PtAg3Ga4 (R3)

PtAg3Ga4 was derived from PtPd3Ga4 (R3) by replacing Pd by Ag.

How was it computed?
VASP relaxed the cell in r2SCAN, with PBE PAW potentials (Ga_d, Ag, Pt), a 450 eV cutoff, Gaussian smearing of 0.1 eV. That geometry also served for the hybrid HSE06 (VASP). A copy was also relaxed with PBEsol (VASP) and the machine-learned potential SevenNet-l3i5.

Computing times, on virtual CPUs of a shared Intel Xeon server
Method | k-points | One run
r2SCAN (VASP) | 7×7×7 | not given
r2SCAN (GPAW) | 7×7×7 | 2.1 min on 8 CPUs
PBEsol (VASP) | 7×7×7 | not given
LAK (VASP) | 7×7×7 | not given
HSE06 (VASP) | 6×6×6 | not given
SevenNet-l3i5 | n/a | under 1 s on 1 CPU
One run is the wall time to compute the 8-atom cell from scratch, at fixed geometry with those k-points, plus any analysis of its bands, orbitals and charges, which differs between methods. HSE06 (VASP) takes its exact exchange from every second k-point along each axis.

HSE06 tends to make a metal's bands too wide and its moments too large, so a GGA is often nearer to measurement. The density of states is a broadened average over interpolated bands, and can be 20% or more from the value at the Fermi level itself.

Where are the atoms?
The crystal is trigonal (R3). Its primitive cell in POSCAR format:
PtAg3Ga4
1.0
3.5995 2.0782 2.929
-3.5995 2.0782 2.929
0 -4.1564 2.929
Ga Ag Pt
4 3 1
Direct
0.2391 0.2391 0.2391
0.5339 0.7159 0.0313
0.0313 0.5339 0.7159
0.7159 0.0313 0.5339
0.0296 0.7421 0.2244
0.2244 0.0296 0.7421
0.7421 0.2244 0.0296
0.5295 0.5295 0.5295

What does the calculation predict?
Method | Formation energy (eV/atom) | Volume per atom (Å³) | Density of states at E_F (states/eV per atom)
r2SCAN | −0.101 | 16.43 | 0.36
HSE06 | n/a | n/a | 0.26
PBEsol | −0.158 | 16.09 | 0.38
SevenNet-l3i5 | −0.168 | 17.10 | n/a

It has no band gap in r2SCAN. It has none in HSE06 either.

What is known of its stability?
At 0 K, SevenNet-l3i5 finds almost no stiffness against one strain.